Relaxed structures: Pt4AgCu5

The outermost plane of Cu on both faces of a (101) film of Pt4AgCu5 was replaced by Co, Ni or Ru. The film has 30 atoms in its cell. They relaxed, at the in-plane lattice that an earlier step gave it.

A (101) film of Pt4AgCu5, about 8 Å thick ({501} on the underlying tetragonal axes), relaxed in PBEsol:
30
Lattice="18.0004 0 0 0 2.744 0 0 0 20.5974" pbc="T T F"
Cu 10.536 1.372 6.431
Pt 2.179 0 7.006
Cu 14.293 1.372 7.078
Ag 8.389 0 7.206
Pt 5.087 0 7.342
Cu 0.061 1.372 7.693
Pt 12.217 0 7.758
Pt 15.994 0 8.432
Cu 3.469 1.372 8.747
Cu 6.746 1.372 8.708
Cu 10.126 1.372 8.805
Cu 13.777 1.372 9.427
Pt 1.409 0 9.547
Pt 5.123 0 10.187
Ag 8.373 0 10.299
Cu 17.373 1.372 10.299
Pt 11.623 0 10.41
Pt 15.336 0 11.05
Cu 2.969 1.372 11.171
Cu 6.62 1.372 11.793
Cu 9.999 1.372 11.889
Cu 13.276 1.372 11.851
Pt 0.752 0 12.166
Pt 4.529 0 12.84
Cu 16.684 1.372 12.904
Pt 11.659 0 13.256
Ag 8.356 0 13.392
Cu 2.453 1.372 13.519
Pt 14.567 0 13.592
Cu 6.209 1.372 14.167

A (101) film of Pt4AgCu5, about 8 Å thick ({501} on the underlying tetragonal axes), relaxed in r2SCAN:
30
Lattice="18.0004 0 0 0 2.744 0 0 0 20.5974" pbc="T T F"
Cu 10.446 1.372 6.252
Ag 8.227 0 6.939
Cu 14.25 1.372 7.027
Pt 2.268 0 7.123
Pt 5.126 0 7.259
Pt 12.127 0 7.608
Cu 0.123 1.372 7.782
Pt 15.985 0 8.364
Cu 9.976 1.372 8.603
Cu 6.758 1.372 8.653
Cu 3.646 1.372 8.847
Cu 13.638 1.372 9.343
Pt 1.509 0 9.655
Pt 5.319 0 10.32
Ag 8.373 0 10.299
Pt 11.426 0 10.277
Cu 17.373 1.372 10.299
Pt 15.236 0 10.942
Cu 3.107 1.372 11.255
Cu 13.099 1.372 11.75
Cu 9.988 1.372 11.944
Cu 6.769 1.372 11.994
Pt 0.76 0 12.233
Cu 16.623 1.372 12.816
Pt 4.619 0 12.99
Pt 11.619 0 13.338
Pt 14.477 0 13.475
Cu 2.496 1.372 13.57
Ag 8.518 0 13.658
Cu 6.3 1.372 14.345

A (101) film of Pt4AgCu5, about 8 Å thick ({501} on the underlying tetragonal axes), with Co for the outermost Cu, spin-polarized, relaxed in PBEsol:
30
Lattice="18.0004 0 0 0 2.744 0 0 0 20.7413" pbc="T T F"
Co 10.592 1.372 6.563
Pt 2.146 0 7.034
Cu 14.293 1.372 7.159
Ag 8.407 0 7.323
Pt 5.09 0 7.411
Cu 0.033 1.372 7.735
Pt 12.217 0 7.827
Pt 15.983 0 8.521
Cu 3.435 1.372 8.771
Cu 6.723 1.372 8.808
Cu 10.145 1.372 8.931
Cu 13.813 1.372 9.524
Pt 1.387 0 9.581
Pt 5.055 0 10.247
Ag 8.373 0 10.371
Cu 17.373 1.372 10.371
Pt 11.69 0 10.495
Pt 15.358 0 11.16
Cu 2.932 1.372 11.217
Cu 6.6 1.372 11.81
Cu 10.022 1.372 11.933
Cu 13.31 1.372 11.971
Pt 0.762 0 12.22
Pt 4.528 0 12.914
Cu 16.712 1.372 13.006
Pt 11.656 0 13.33
Ag 8.338 0 13.418
Cu 2.452 1.372 13.582
Pt 14.599 0 13.707
Co 6.153 1.372 14.179

A (101) film of Pt4AgCu5, about 8 Å thick ({501} on the underlying tetragonal axes), with Co for the outermost Cu, spin-polarized, relaxed in r2SCAN:
30
Lattice="18.0004 0 0 0 2.744 0 0 0 20.7413" pbc="T T F"
Co 10.503 1.372 6.295
Ag 8.206 0 7.015
Cu 14.263 1.372 7.077
Pt 2.278 0 7.199
Pt 5.11 0 7.296
Pt 12.134 0 7.623
Cu 0.125 1.372 7.857
Pt 15.98 0 8.435
Cu 6.711 1.372 8.733
Cu 9.963 1.372 8.661
Cu 3.668 1.372 8.926
Cu 13.645 1.372 9.402
Pt 1.515 0 9.726
Pt 11.431 0 10.309
Pt 5.314 0 10.433
Ag 8.373 0 10.371
Cu 17.373 1.372 10.371
Pt 15.23 0 11.015
Cu 3.1 1.372 11.339
Cu 13.078 1.372 11.815
Cu 10.035 1.372 12.009
Cu 6.783 1.372 12.08
Pt 0.765 0 12.307
Cu 16.62 1.372 12.884
Pt 4.611 0 13.118
Pt 11.636 0 13.446
Pt 14.468 0 13.542
Ag 8.54 0 13.727
Cu 2.482 1.372 13.665
Co 6.243 1.372 14.447

A (101) film of Pt4AgCu5, about 8 Å thick ({501} on the underlying tetragonal axes), with Ni for the outermost Cu, spin-polarized, relaxed in PBEsol:
30
Lattice="18.0004 0 0 0 2.744 0 0 0 20.7413" pbc="T T F"
Ni 10.546 1.372 6.57
Pt 2.164 0 7.067
Cu 14.291 1.372 7.157
Ag 8.385 0 7.301
Pt 5.089 0 7.425
Pt 12.208 0 7.805
Cu 0.052 1.372 7.758
Pt 15.991 0 8.506
Cu 3.455 1.372 8.806
Cu 6.73 1.372 8.809
Cu 10.124 1.372 8.901
Cu 13.79 1.372 9.501
Pt 1.4 0 9.612
Pt 5.086 0 10.272
Ag 8.373 0 10.371
Cu 17.373 1.372 10.371
Pt 11.66 0 10.47
Pt 15.345 0 11.129
Cu 2.955 1.372 11.24
Cu 6.621 1.372 11.84
Cu 10.016 1.372 11.932
Cu 13.291 1.372 11.936
Pt 0.754 0 12.235
Pt 4.537 0 12.936
Cu 16.693 1.372 12.983
Pt 11.657 0 13.316
Ag 8.36 0 13.44
Cu 2.454 1.372 13.584
Pt 14.581 0 13.674
Ni 6.199 1.372 14.171

A (101) film of Pt4AgCu5, about 8 Å thick ({501} on the underlying tetragonal axes), with Ni for the outermost Cu, spin-polarized, relaxed in r2SCAN (doubtful):
30
Lattice="18.0004 0 0 0 2.744 0 0 0 20.7413" pbc="T T F"
Ni 10.568 1.372 6.403
Pt 2.186 0 7.094
Ag 8.354 0 7.098
Cu 14.25 1.372 7.131
Pt 5.136 0 7.358
Pt 12.153 0 7.778
Cu 0.056 1.372 7.784
Pt 15.963 0 8.483
Cu 6.789 1.372 8.725
Cu 3.546 1.372 8.818
Cu 10.053 1.372 8.789
Cu 13.713 1.372 9.487
Pt 1.454 0 9.64
Pt 5.217 0 10.287
Ag 8.373 0 10.371
Cu 17.373 1.372 10.371
Pt 11.528 0 10.454
Pt 15.292 0 11.102
Cu 3.033 1.372 11.255
Cu 13.2 1.372 11.923
Cu 6.693 1.372 11.952
Cu 9.956 1.372 12.016
Pt 0.783 0 12.258
Pt 4.593 0 12.963
Cu 16.69 1.372 12.957
Pt 11.609 0 13.383
Ag 8.391 0 13.644
Pt 14.559 0 13.648
Cu 2.496 1.372 13.611
Ni 6.177 1.372 14.338

A (101) film of Pt4AgCu5, about 8 Å thick ({501} on the underlying tetragonal axes), with Ru for the outermost Cu, spin-polarized, relaxed in PBEsol:
30
Lattice="18.0004 0 0 0 2.744 0 0 0 20.7413" pbc="T T F"
Ru 10.474 1.372 6.399
Pt 2.212 0 7.109
Cu 14.312 1.372 7.119
Ag 8.206 0 7.289
Pt 5.113 0 7.446
Pt 12.205 0 7.695
Cu 0.087 1.372 7.777
Pt 16.006 0 8.483
Cu 10.074 1.372 8.835
Cu 3.496 1.372 8.856
Cu 6.661 1.372 8.916
Cu 13.807 1.372 9.447
Pt 1.419 0 9.641
Pt 11.687 0 10.344
Pt 5.058 0 10.397
Ag 8.373 0 10.371
Cu 17.373 1.372 10.371
Pt 15.327 0 11.1
Cu 2.938 1.372 11.295
Cu 10.085 1.372 11.825
Cu 6.672 1.372 11.906
Cu 13.25 1.372 11.886
Pt 0.74 0 12.258
Pt 4.541 0 13.046
Cu 16.659 1.372 12.964
Pt 11.632 0 13.296
Ag 8.539 0 13.452
Pt 14.533 0 13.632
Cu 2.433 1.372 13.622
Ru 6.272 1.372 14.343

A (101) film of Pt4AgCu5, about 8 Å thick ({501} on the underlying tetragonal axes), with Ru for the outermost Cu, spin-polarized, relaxed in r2SCAN (doubtful):
30
Lattice="18.0004 0 0 0 2.744 0 0 0 20.7413" pbc="T T F"
Ru 10.395 1.372 6.156
Ag 8.028 0 7.027
Cu 14.318 1.372 7.026
Pt 2.323 0 7.258
Pt 5.091 0 7.254
Pt 12.169 0 7.481
Cu 0.165 1.372 7.884
Pt 16.008 0 8.412
Cu 9.901 1.372 8.57
Cu 6.584 1.372 8.819
Cu 3.736 1.372 8.992
Cu 13.649 1.372 9.327
Pt 1.542 0 9.77
Pt 11.439 0 10.143
Ag 8.373 0 10.371
Cu 17.373 1.372 10.371
Pt 5.306 0 10.599
Pt 15.204 0 10.972
Cu 3.097 1.372 11.414
Cu 13.01 1.372 11.749
Cu 10.161 1.372 11.922
Cu 6.844 1.372 12.171
Pt 0.738 0 12.329
Cu 16.58 1.372 12.857
Pt 4.576 0 13.26
Pt 11.654 0 13.487
Pt 14.423 0 13.483
Ag 8.717 0 13.715
Cu 2.428 1.372 13.715
Ru 6.35 1.372 14.585
